Orthorhombic AlGa3N2AsSb from first principles

AlGa3N2AsSb was modelled from In4N2AsSb (Pmm2; itself made from In2PAs by substitution) by replacing In by Al, then replacing 75% of the Al by Ga in an ordered pattern.

Our DFT code relaxed the cell in r2SCAN, with our DFT code's soft PAW datasets, plane waves to 500 eV, Gaussian smearing of 0.1 eV. A copy was also relaxed with the hybrid HSE06 (our DFT code), PBEsol (our DFT code) and the machine-learned potential PET-MAD-S 1.6.

Computing times, on virtual CPUs of a shared AMD EPYC server
Method | k-points | One run
r2SCAN (our DFT code) | 12×5×7 | 92 s on 1 CPU
PBEsol (our DFT code) | 12×5×7 | 60 s on 1 CPU
SCAN (VASP) | 12×5×7 | not given
HSE06 (our DFT code) | 10×4×6 | 76 s on 4 CPUs
PET-MAD-S 1.6 | n/a | under 1 s on 1 CPU
One run is the wall time to compute the 8-atom cell from scratch, at fixed geometry with those k-points, plus any analysis of its bands, orbitals and charges, which differs between methods.

HSE06 tends to make a metal's bands too wide and its moments too large, so a GGA is often nearer to measurement. The density of states is a broadened average over interpolated bands, and can be 20% or more from the value at the Fermi level itself.

Formation energy (eV/atom): r2SCAN gives −0.148, HSE06 gives −0.091, PBEsol gives −0.101, PET-MAD-S 1.6 gives −0.174
Volume per atom (Å³): r2SCAN gives 17.27, HSE06 gives 17.29, PBEsol gives 17.13, PET-MAD-S 1.6 gives 17.34
Bulk modulus (GPa): PBEsol gives 90, PET-MAD-S 1.6 gives 95
Density of states within 0.4 eV of E_F (states/eV per atom): r2SCAN gives 0.16, HSE06 gives 0.11, PBEsol gives 0.22

It has no band gap in r2SCAN. It has none in HSE06 either.

At 0 K, r2SCAN finds no imaginary vibration at the zone centre.

The crystal is orthorhombic (Pmm2). Its primitive cell in fractional coordinates:
a, b, c = 3.529, 7.365, 5.317 Å; α, β, γ = 90°, 90°, 90°
N 0 0.7456 0.4915
N 0 0.2544 0.4915
As 0.5 0.5 0.9903
Al 0 0 0.3705
Ga 0.5 0.7363 0.6847
Ga 0 0.5 0.2906
Ga 0.5 0.2637 0.6847
Sb 0.5 0 0.9962